Relaxed structures: InF3

In InF3 at 12 GPa, every F atom was replaced by H, Cl or Br. Each began in the structure of InF3, and the atoms and the lattice relaxed at 12 GPa within its symmetry.

InF3 (P-3m1), at 12 GPa, relaxed in PBEsol (GPAW):
{"group": "P-3m1", "cell": {"a": 3.64, "c": 4.05}, "sites": [["F", "1a", 0, 0, 0], ["F", "2d", "1/3", "2/3", 0.645], ["In", "1b", 0, 0, 0.5]]}

InH3 (P-3m1), at 12 GPa, relaxed in PBEsol (GPAW):
{"group": "P-3m1", "cell": {"a": 3.404, "c": 3.657}, "sites": [["H", "1a", 0, 0, 0], ["H", "2d", "1/3", "2/3", 0.6513], ["In", "1b", 0, 0, 0.5]]}

InCl3 (P-3m1), at 12 GPa, relaxed in PBEsol (GPAW):
{"group": "P-3m1", "cell": {"a": 4.369, "c": 4.946}, "sites": [["Cl", "1a", 0, 0, 0], ["Cl", "2d", "1/3", "2/3", 0.6563], ["In", "1b", 0, 0, 0.5]]}

InBr3 (P-3m1), at 12 GPa, relaxed in PBEsol (GPAW):
{"group": "P-3m1", "cell": {"a": 4.63, "c": 5.269}, "sites": [["Br", "1a", 0, 0, 0], ["Br", "2d", "1/3", "2/3", 0.655], ["In", "1b", 0, 0, 0.5]]}
